FePt6Pd (P4/mmm)

The starting structure is a calculated one from the Open Quantum Materials Database.

Structure relaxed by PBEsol in the program VASP. Also run on that structure: SCAN (GPAW). Relaxed separately: the machine-learned potential MACE-MPA-0.

Computing times, on virtual CPUs of a shared Intel Xeon server
Method | k-points | One run
PBEsol (VASP) | 9×9×5 | not given
r2SCAN-L (VASP) | 9×9×5 | not given
SCAN (GPAW) | 9×9×5 | 7.6 min on 8 CPUs
MACE-MPA-0 | n/a | under 1 s on 1 CPU
PBEsol+DMFT (w2dynamics) | 10×10×6 | not given
One run is the wall time to compute the 8-atom cell from scratch, at fixed geometry with those k-points, plus any analysis of its bands, orbitals and charges, which differs between methods. DMFT's k-points and times are for primitive cells, which can have fewer atoms, and one run covers its bands and all the iterations of its loop.

The anisotropy is the energy with the spins across an axis, as a mean over such directions, less that with them along it. Here that axis is the crystal's main axis of symmetry. It is the spin-orbit part alone, with no dipolar or shape energy, for a perfectly ordered crystal at 0 K, from the magnetic force theorem on a finer k-mesh than the one listed (in the first method, 17×17×8). In tests on 17 metals, PBEsol gave the measured sign for 16, but came within a factor of two for only 10. Bulk FePt6Pd was computed with parallel spins. At its relaxed geometry under PBEsol, one antiparallel start ends about 140 meV per magnetic atom higher, and no other order was tried.

The crystal is tetragonal, P4/mmm (No. 123), with a = 3.882 Å, c = 7.735 Å. Its sites are Fe 1a (0, 0, 0); Pd 1b (0, 0, 1/2); Pt 1c (1/2, 1/2, 0), 1d (1/2, 1/2, 1/2), 4i (0, 1/2, 0.242).

Method | Formation energy (eV/atom) | Spin moment per atom (μB) | Volume per atom (Å³) | Magnetocrystalline anisotropy (positive for an easy axis), in meV/atom
PBEsol | −0.130 | 0.57 | 14.57 | 0.104
MACE-MPA-0 | −0.137 | n/a | 15.22 | n/a
SCAN | n/a | 0.62 | n/a | n/a

It has no band gap in PBEsol, and the states at the Fermi level are mainly Pt d. In GPAW, PBEsol gives a magnetocrystalline anisotropy (positive for an easy axis) of 0.081 meV/atom. Dynamical mean-field theory (PBEsol+DMFT in w2dynamics; U = 6.6 eV and J = 0.82 eV on Fe d; U = 5.1 eV and J = 0.7 eV on Pd d) describes the paramagnet at 600 K. Such results depend on U and J. The paramagnet is a bad metal, in which d electrons of Fe scatter too strongly to form quasiparticles, so it has no mass enhancement. It has unscreened d moments of up to 2.9 μB.

At 0 K, MACE-MPA-0 finds no imaginary vibration in a supercell of 32 atoms.